Trigonal MgPbSnSe3 from first principles

The starting structure is that of PbSe (Fm-3m), with 1/3 of the Pb replaced by Mg and 1/3 of the Pb replaced by Sn in one ordered arrangement.

We optimised the atoms and lattice with plane-wave PBEsol in VASP, keeping the symmetry. We then ran the hybrid HSE03 (VASP) on the result. For comparison we relaxed it with the machine-learned potential PET-OMAD-S and LAK (VASP).

Computing times, on virtual CPUs of a shared Intel Xeon server
Method | k-points | One run
PBEsol (VASP) | 10×10×4 | 88 s on 1 CPU
LAK (VASP) | 10×10×4 | 5 min on 1 CPU
HSE03 (VASP) | 6×6×2 | 6.1 min on 6 CPUs
PET-OMAD-S | n/a | under 1 s on 1 CPU
One run is the wall time to compute the 6-atom cell from scratch, at fixed geometry with those k-points, plus any analysis of its bands, orbitals and charges, which differs between methods.

Spin-orbit coupling is left out of the properties listed below, though the crystal holds Pb.

data_MgPbSnSe3
_symmetry_space_group_name_H-M 'P3m1'
_symmetry_Int_Tables_number 156
_cell_length_a 4.133
_cell_length_b 4.133
_cell_length_c 10.206
_cell_angle_alpha 90
_cell_angle_beta 90
_cell_angle_gamma 120
loop_
_atom_site_label
_atom_site_fract_x
_atom_site_fract_y
_atom_site_fract_z
Mg1 0.6667 0.3333 0.3351
Se1 0.3333 0.6667 0.1955
Se2 0 0 0.4792
Se3 0.6667 0.3333 0.8267
Sn1 0.3333 0.6667 0.6557
Pb1 0 0 0.0078

Mg has 6 Se at 2.78 to 2.80 Å; Sn has 6 Se at 2.96 to 2.99 Å; Pb has 6 Se at 3.02 to 3.06 Å.

At 0 K, PET-OMAD-S finds no imaginary vibration in a supercell of 24 atoms.

Band gap (eV): PBEsol gives 0.05, HSE03 gives 0.37, LAK gives 0.75
Formation energy (eV/atom): PBEsol gives −0.709, PET-OMAD-S gives −0.717, LAK gives −0.726
Volume per atom (Å³): PBEsol gives 25.16, PET-OMAD-S gives 25.03, LAK gives 27.16
Bulk modulus (GPa): PET-OMAD-S gives 53
Harmonic-mean hole mass (m_e): LAK gives 0.22